Monoclinic TaCrMo2N4 from first principles

This crystal was built from TaWMo2N4 (P2/m; itself made from MoN by substitution) by replacing W by Cr.

Method
The geometry is from PBEsol (VASP, 520 eV cutoff) under symmetry constraints. Values from the machine-learned potential PET-OMat-S follow a separate relaxation.

Computing times, on virtual CPUs of a shared server
Method | k-points | One run
PBEsol (VASP) | 7×13×6 | 3 min on 2 CPUs
r2SCAN (VASP) | 7×13×6 | 3.3 min on 8 CPUs
PET-OMat-S | n/a | under 1 s on 1 CPU
One run is the wall time to compute the 8-atom cell from scratch, at fixed geometry with those k-points, plus any analysis of its bands, orbitals and charges, which differs between methods.

A machine-learned potential finds that this structure, once disturbed, distorts and gains at least 5 meV per atom. The density of states is a broadened average over interpolated bands, and can be 20% or more from the value at the Fermi level itself. The properties listed below are for a state without spin. A further run found that under PBEsol a magnetic state lies lower, so the missing moment comes from the set-up and isn't that functional's prediction.

Structure
data_TaCrMo2N4
_symmetry_space_group_name_H-M 'P2/m'
_symmetry_Int_Tables_number 10
_cell_length_a 4.865
_cell_length_b 2.831
_cell_length_c 5.563
_cell_angle_alpha 90
_cell_angle_beta 90.16
_cell_angle_gamma 90
loop_
_atom_site_label
_atom_site_fract_x
_atom_site_fract_y
_atom_site_fract_z
N1 0.1603 0.5 0.7621
N2 0.3293 0 0.2424
Mo1 0 0 0.5
Mo2 0.5 0.5 0
Ta1 0.5 0.5 0.5
Cr1 0 0 0

Properties
Property | Method and value
Formation energy (eV/atom) | PBEsol gives −0.747, PET-OMat-S gives −0.601
Volume per atom (Å³) | PBEsol gives 9.58, PET-OMat-S gives 9.87
Bulk modulus (GPa) | PET-OMat-S gives 310
Density of states at E_F (states/eV per atom) | PBEsol gives 0.52

It has no band gap in PBEsol, and the states at the Fermi level are mainly Cr d and Mo d.

Stability
At 0 K, PET-OMat-S finds it unstable, with imaginary vibration at the zone centre (down to 140i cm⁻¹).